Orthorhombic Ag2MnSbSe4 from first principles

The starting structure is a calculated one from the Alexandria database (agm004786459).

Method
Structure relaxed by PBEsol in our DFT code. Also run on that structure: MGGAC (VASP). Relaxed separately: the machine-learned potential MACE-MPA-0.

Computing times, on virtual CPUs of a shared AMD EPYC server
Method | k-points | One run
PBEsol (our DFT code) | 4×5×5 | 2.5 min on 2 CPUs
MGGAC (VASP) | 4×5×5 | not given
r2SCAN (our DFT code) | 4×5×5 | 97 s on 4 CPUs
r2SCAN (VASP) | 4×5×5 | not given
HISS (our DFT code) | 2×3×3 | 2.4 min on 6 CPUs
HSE06 (our DFT code) | 2×3×3 | 2.5 min on 6 CPUs
MACE-MPA-0 | n/a | under 1 s on 1 CPU
PBEsol+DMFT (w2dynamics) | 6×6×4 | not given
One run is the wall time to compute the 16-atom cell from scratch, at fixed geometry with those k-points, plus any analysis of its bands, orbitals and charges, which differs between methods. DMFT's k-points and times are for primitive cells, which can have fewer atoms, and one run covers its bands and all the iterations of its loop.

The formation energy's elemental references include antiferromagnetic fcc Mn. MGGAC is a meta-GGA whose exchange comes from a model hole and depends on the kinetic energy density alone. The density of states is a broadened average over interpolated bands, and can be 20% or more from the value at the Fermi level itself. Bulk Ag2MnSbSe4 was computed with parallel spins. At its relaxed geometry under PBEsol, one antiparallel start ends about 75 meV per magnetic atom higher, and no other order was tried.

Structure
The crystal is orthorhombic (Pmn21). Its primitive cell in extended XYZ format, in Å:
16
Lattice="8.7399 0 0 0 -6.9911 0 0 0 -6.7581" pbc="T T T"
Mn 0 -2.365 -3.343
Mn 4.37 -4.627 -6.722
Se 0 -2.441 -0.904
Se 4.37 -4.55 -4.283
Se 0 -4.604 -4.234
Se 4.37 -2.388 -0.855
Se 1.859 -1.177 -4.197
Se 2.511 -5.814 -0.818
Se 6.881 -1.177 -4.197
Se 6.229 -5.814 -0.818
Ag 2.17 -1.287 -0.009
Ag 2.2 -5.705 -3.388
Ag 6.57 -1.287 -0.009
Ag 6.54 -5.705 -3.388
Sb 0 -4.937 -0.101
Sb 4.37 -2.054 -3.48

Properties
Formation energy (eV/atom): PBEsol gives −0.114, MACE-MPA-0 gives −0.221
Bulk modulus (GPa): PBEsol gives 42, MACE-MPA-0 gives 40
Density of states within 0.4 eV of E_F (states/eV per atom): PBEsol gives 0.31, MGGAC gives 0.26
Shear modulus (GPa): PBEsol gives 8, MACE-MPA-0 gives 5

Stability
At 0 K, PBEsol finds no imaginary vibration at the zone centre.